Relaxed structures: CsTlCu2Cl4

In CsTlCu2Cl4, a fraction x of the Cl atoms was replaced by Br. Every composition used one cell of 8 atoms with 4 of these sites, and the atoms and the lattice relaxed.

CsTlCu2Cl4 (I222), relaxed in LDA (GPAW):
{"group": "I222", "cell": {"a": 7.227, "b": 7.669, "c": 7.677}, "sites": [["Cl", "8k", 0.2039, 0.3118, 0.784], ["Cs", "2a", 0, 0, 0], ["Cu", "4j", 0, 0.5, 0.1701], ["Tl", "2c", 0, 0, 0.5]]}

CsTlCu2Cl4 (I222), relaxed in BEEF-vdW (VASP):
{"group": "I222", "cell": {"a": 7.764, "b": 8.209, "c": 8.81}, "sites": [["Cl", "8k", 0.2043, 0.3254, 0.778], ["Cs", "2a", 0, 0, 0], ["Cu", "4j", 0, 0.5, 0.2192], ["Tl", "2c", 0, 0, 0.5]]}

CsTlCu2Cl4 (I222), relaxed in r2SCAN+SOC (our DFT code):
{"group": "I222", "cell": {"a": 7.494, "b": 8.027, "c": 8.146}, "sites": [["Cl", "8k", 0.202, 0.3197, 0.7926], ["Cs", "2a", 0, 0, 0], ["Cu", "4j", 0, 0.5, 0.1694], ["Tl", "2c", 0, 0, 0.5]]}

CsTlCu2Cl4 (I222), relaxed in HSEsol+SOC (our DFT code):
{"group": "I222", "cell": {"a": 7.39, "b": 7.718, "c": 8.36}, "sites": [["Cl", "8k", 0.2079, 0.3146, 0.7768], ["Cs", "2a", 0, 0, 0], ["Cu", "4j", 0, 0.5, 0.2158], ["Tl", "2c", 0, 0, 0.5]]}

CsTlCu2BrCl3 (P1), relaxed in PBEsol (our DFT code):
8
Lattice="-3.883 3.9317 4.2353 3.4643 -4.0368 3.9625 4.0104 4.1567 -4.3329" pbc="T T T"
Br 1.727 2.519 -1.776
Cu -0.059 3.94 1.291
Cl 1.454 5.393 1.447
Cl -1.566 2.536 1.719
Cl 2.103 1.431 2.308
Cu 3.593 -0.019 2.636
Cs 3.554 4.038 3.863
Tl -0.112 0.353 4.107

CsTlCu2BrCl3 (P1), relaxed in HSE06 (our DFT code) (doubtful: it relaxed to a cell whose proportions differ from the given one's by over 8%):
8
Lattice="-4.0302 4.0329 4.5987 3.6082 -4.0564 4.2366 4.0808 4.0994 -4.6238" pbc="T T T"
Cs 0.001 0.011 0.006
Cl 1.509 5.399 1.693
Cu -0.067 3.984 1.837
Br 5.331 -1.501 2.122
Cl -1.646 2.582 2.068
Cu 3.685 0.009 2.373
Cl 2.107 1.419 2.499
Tl -0.155 0.313 4.455

CsTlCu2Br2Cl2 (C2), relaxed in PBEsol (our DFT code):
{"group": "C2", "cell": {"a": 10.887, "b": 8.259, "c": 7.524, "beta": 131.64}, "sites": [["Br", "4c", 0.1919, 0.2922, 0.4798], ["Cl", "4c", 0.1734, 0.6995, 0.8708], ["Cs", "2a", 0, 0.0017, 0], ["Cu", "2b", 0, 0.3465, 0.5], ["Cu", "2b", 0, 0.6626, 0.5], ["Tl", "2a", 0, 0.5056, 0]]}

CsTlCu2Br2Cl2 (C2), relaxed in LDA (GPAW):
{"group": "C2", "cell": {"a": 10.549, "b": 7.827, "c": 7.387, "beta": 131.65}, "sites": [["Br", "4c", 0.2003, 0.2819, 0.4877], ["Cl", "4c", 0.1774, 0.7095, 0.8764], ["Cs", "2a", 0, 0.0019, 0], ["Cu", "2b", 0, 0.344, 0.5], ["Cu", "2b", 0, 0.6698, 0.5], ["Tl", "2a", 0, 0.5014, 0]]}

CsTlCu2Br2Cl2 (C2), relaxed in BEEF-vdW (VASP):
{"group": "C2", "cell": {"a": 11.52, "b": 9.012, "c": 7.907, "beta": 132.79}, "sites": [["Br", "4c", 0.1834, 0.2791, 0.4718], ["Cl", "4c", 0.1678, 0.7165, 0.8695], ["Cs", "2a", 0, 0.001, 0], ["Cu", "2b", 0, 0.2848, 0.5], ["Cu", "2b", 0, 0.7132, 0.5], ["Tl", "2a", 0, 0.5098, 0]]}

CsTlCu2Br2Cl2 (C2), relaxed in r2SCAN+SOC (our DFT code):
{"group": "C2", "cell": {"a": 11.085, "b": 8.317, "c": 7.665, "beta": 131.81}, "sites": [["Br", "4c", 0.1894, 0.2918, 0.4793], ["Cl", "4c", 0.1717, 0.6997, 0.8682], ["Cs", "2a", 0, 0.0011, 0], ["Cu", "2b", 0, 0.3461, 0.5], ["Cu", "2b", 0, 0.6647, 0.5], ["Tl", "2a", 0, 0.5051, 0]]}

CsTlCu2Br2Cl2 (C2), relaxed in HSE06 (our DFT code) (doubtful: it relaxed to a cell whose proportions differ from the given one's by over 8%):
{"group": "C2", "cell": {"a": 11.267, "b": 8.962, "c": 7.72, "beta": 133.02}, "sites": [["Br", "4c", 0.1856, 0.2829, 0.4713], ["Cl", "4c", 0.1704, 0.7108, 0.8766], ["Cs", "2a", 0, 0.0025, 0], ["Cu", "2b", 0, 0.2901, 0.5], ["Cu", "2b", 0, 0.7058, 0.5], ["Tl", "2a", 0, 0.5142, 0]]}

CsTlCu2Br2Cl2 (C2), relaxed in HSEsol+SOC (our DFT code):
{"group": "C2", "cell": {"a": 10.945, "b": 8.412, "c": 7.573, "beta": 132.53}, "sites": [["Br", "4c", 0.1914, 0.2872, 0.4766], ["Cl", "4c", 0.1747, 0.7059, 0.8769], ["Cs", "2a", 0, 0.0024, 0], ["Cu", "2b", 0, 0.3129, 0.5], ["Cu", "2b", 0, 0.6885, 0.5], ["Tl", "2a", 0, 0.51, 0]]}

CsTlCu2Br3Cl (P1), relaxed in PBEsol (our DFT code):
8
Lattice="-3.6186 4.2743 4.1036 4.042 -4.0119 4.2241 3.5881 3.9873 -3.8506" pbc="T T T"
Cl 1.407 2.702 -1.472
Tl 3.687 3.717 0.279
Cu 0.147 4.225 1.42
Br 1.719 5.732 1.944
Br 2.346 1.644 2.627
Cu 3.967 0.157 3.063
Cs 3.997 4.255 4.457
Br 2.575 -1.316 5.904

CsTlCu2Br4 (I222), relaxed in r2SCAN+SOC (our DFT code):
{"group": "I222", "cell": {"a": 7.836, "b": 8.423, "c": 8.447}, "sites": [["Br", "8k", 0.2046, 0.2044, 0.3182], ["Cs", "2a", 0, 0, 0], ["Cu", "4h", 0, 0.1553, 0.5], ["Tl", "2d", 0, 0.5, 0]]}
